Computed properties of BaSrAl4Ge4 (Cmmm)

This crystal was built from BaAl2Ge2 (I4/mmm) by replacing 50% of the Ba by Sr in an ordered pattern.

Method
Structure relaxed by PBEsol in the program GPAW. Also run on that structure: the hybrid HSE06 (VASP). Relaxed separately: the machine-learned potential PET-MAD-S 1.6 and r2SCAN (VASP).

Computing times, on virtual CPUs of a shared AMD EPYC server
Method | k-points | One run
PBEsol (GPAW) | 6×5×6 | 4 min on 2 CPUs
r2SCAN (VASP) | 6×5×6 | not given
HSE06 (VASP) | 6×6×6 | not given
PET-MAD-S 1.6 | n/a | under 1 s on 1 CPU
One run is the wall time to compute the 10-atom cell from scratch, at fixed geometry with those k-points, plus any analysis of its bands, orbitals and charges, which differs between methods. HSE06 (VASP) takes its exact exchange from every second k-point along each axis.

PBEsol: This metal's shear constants change too much with the k-mesh or smearing to give. HSE06 tends to make a metal's bands too wide and its moments too large, so a GGA is often nearer to measurement. The density of states is a broadened average over interpolated bands, and can be 20% or more from the value at the Fermi level itself. A review of the runs doubts the bulk modulus and density of states from r2SCAN (VASP) and PET-MAD-S 1.6, as this method may have relaxed the cell to another structure than the given one.

Structure
The crystal is orthorhombic (Cmmm). Its primitive cell in extended XYZ format, in Å:
10
Lattice="4.2419 4.2419 0 -4.2299 4.2299 0 -2.1209 -2.1209 6.1464" pbc="T T T"
Al -0.003 2.124 3.073
Al -4.227 2.106 3.073
Al -2.124 0.003 3.073
Al -2.106 4.227 3.073
Ge 0.006 4.236 4.596
Ge 0 0 4.576
Ge 2.121 2.121 1.571
Ge -2.115 2.115 1.551
Sr 0 0 0
Ba 0.006 4.236 0

Properties
Property | Method and value
Formation energy (eV/atom) | PBEsol gives −0.390, PET-MAD-S 1.6 gives −0.456
Volume per atom (Å³) | PBEsol gives 22.06, PET-MAD-S 1.6 gives 22.97, r2SCAN gives 23.09
Bulk modulus (GPa) | PBEsol gives 51, PET-MAD-S 1.6 gives 48, r2SCAN gives 51
Density of states within 0.4 eV of E_F (states/eV per atom) | PBEsol gives 0.24, HSE06 gives 0.16, r2SCAN gives 0.17

It has no band gap in PBEsol. It has none in HSE06 either.

Stability
At 0 K, PBEsol finds no imaginary vibration at the zone centre.